Relaxed structures: Sn2GeSiO8

In Sn2GeSiO8, every Sn atom was replaced by Zr, Hf or W. Each began in the structure of Sn2GeSiO8, and the atoms and the lattice relaxed within its symmetry.

Sn2GeSiO8 (Imm2), relaxed in revTPSS (VASP):
{"group": "Imm2", "cell": {"a": 6.46, "b": 6.505, "c": 6.033}, "sites": [["Ge", "2a", 0, 0, 0.0021], ["O", "4c", 0.1846, 0.5, 0.9695], ["O", "4c", 0.188, 0.5, 0.5295], ["O", "4d", 0, 0.1926, 0.2337], ["O", "4d", 0, 0.1998, 0.765], ["Si", "2b", 0, 0.5, 0.7533], ["Sn", "2a", 0, 0, 0.4997], ["Sn", "2b", 0, 0.5, 0.2497]]}

Zr2GeSiO8 (Imm2), unstable to distortion according to a learned potential, relaxed in PBE (VASP):
{"group": "Imm2", "cell": {"a": 6.518, "b": 6.597, "c": 6.154}, "sites": [["Ge", "2a", 0, 0, 0.006], ["O", "4c", 0.185, 0.5, 0.5332], ["O", "4c", 0.1855, 0.5, 0.963], ["O", "4d", 0, 0.1928, 0.2269], ["O", "4d", 0, 0.1972, 0.7695], ["Si", "2b", 0, 0.5, 0.7567], ["Zr", "2a", 0, 0, 0.5011], ["Zr", "2b", 0, 0.5, 0.2509]]}

Zr2GeSiO8 (Imm2), unstable to distortion according to a learned potential, relaxed in revTPSS (VASP):
{"group": "Imm2", "cell": {"a": 6.473, "b": 6.565, "c": 6.155}, "sites": [["Ge", "2a", 0, 0, 0.0052], ["O", "4c", 0.1856, 0.5, 0.9622], ["O", "4c", 0.1863, 0.5, 0.5338], ["O", "4d", 0, 0.1932, 0.2275], ["O", "4d", 0, 0.1991, 0.7693], ["Si", "2b", 0, 0.5, 0.7566], ["Zr", "2a", 0, 0, 0.5014], ["Zr", "2b", 0, 0.5, 0.2511]]}

Hf2GeSiO8 (Imm2), unstable to distortion according to a learned potential, relaxed in PBE (VASP):
{"group": "Imm2", "cell": {"a": 6.503, "b": 6.575, "c": 6.089}, "sites": [["Ge", "2a", 0, 0, 0.0058], ["Hf", "2a", 0, 0, 0.5004], ["Hf", "2b", 0, 0.5, 0.2499], ["O", "4c", 0.1861, 0.5, 0.9664], ["O", "4c", 0.1861, 0.5, 0.5304], ["O", "4d", 0, 0.1932, 0.2301], ["O", "4d", 0, 0.1985, 0.7668], ["Si", "2b", 0, 0.5, 0.7565]]}

Hf2GeSiO8 (Imm2), unstable to distortion according to a learned potential, relaxed in revTPSS (VASP):
{"group": "Imm2", "cell": {"a": 6.455, "b": 6.539, "c": 6.083}, "sites": [["Ge", "2a", 0, 0, 0.005], ["Hf", "2a", 0, 0, 0.5008], ["Hf", "2b", 0, 0.5, 0.25], ["O", "4c", 0.1862, 0.5, 0.9658], ["O", "4c", 0.1873, 0.5, 0.5308], ["O", "4d", 0, 0.1937, 0.231], ["O", "4d", 0, 0.2004, 0.7664], ["Si", "2b", 0, 0.5, 0.7563]]}

W2GeSiO8 (Imm2), relaxed in PBE (VASP):
{"group": "Imm2", "cell": {"a": 6.296, "b": 6.335, "c": 6.179}, "sites": [["Ge", "2a", 0, 0, 0.9998], ["O", "4c", 0.1856, 0.5, 0.5275], ["O", "4c", 0.1894, 0.5, 0.9678], ["O", "4d", 0, 0.1964, 0.2369], ["O", "4d", 0, 0.2024, 0.7573], ["Si", "2b", 0, 0.5, 0.7505], ["W", "2a", 0, 0, 0.509], ["W", "2b", 0, 0.5, 0.2618]]}

W2GeSiO8 (Imm2), relaxed in revTPSS (VASP):
{"group": "Imm2", "cell": {"a": 6.231, "b": 6.269, "c": 6.173}, "sites": [["Ge", "2a", 0, 0, 0.9971], ["O", "4c", 0.1869, 0.5, 0.5297], ["O", "4c", 0.1899, 0.5, 0.9669], ["O", "4d", 0, 0.196, 0.2329], ["O", "4d", 0, 0.2034, 0.7605], ["Si", "2b", 0, 0.5, 0.7511], ["W", "2a", 0, 0, 0.5086], ["W", "2b", 0, 0.5, 0.2632]]}
